Relaxed structures: RuO2

In RuO2, every Ru atom was replaced by Ge or W. Each began in the structure of RuO2, and the atoms and the lattice relaxed within its symmetry.

WO2 (Pa-3), relaxed in PBEsol:
{"group": "Pa-3", "cell": {"a": 4.953}, "sites": [["O", "8c", 0.1523, 0.6523, 0.8477], ["W", "4a", 0, 0, 0]]}

GeO2 (Pa-3), held on the lattice of RuO2, relaxed in PBEsol:
{"group": "Pa-3", "cell": {"a": 4.817}, "sites": [["Ge", "4a", 0, 0, 0], ["O", "8c", 0.1578, 0.6578, 0.8422]]}
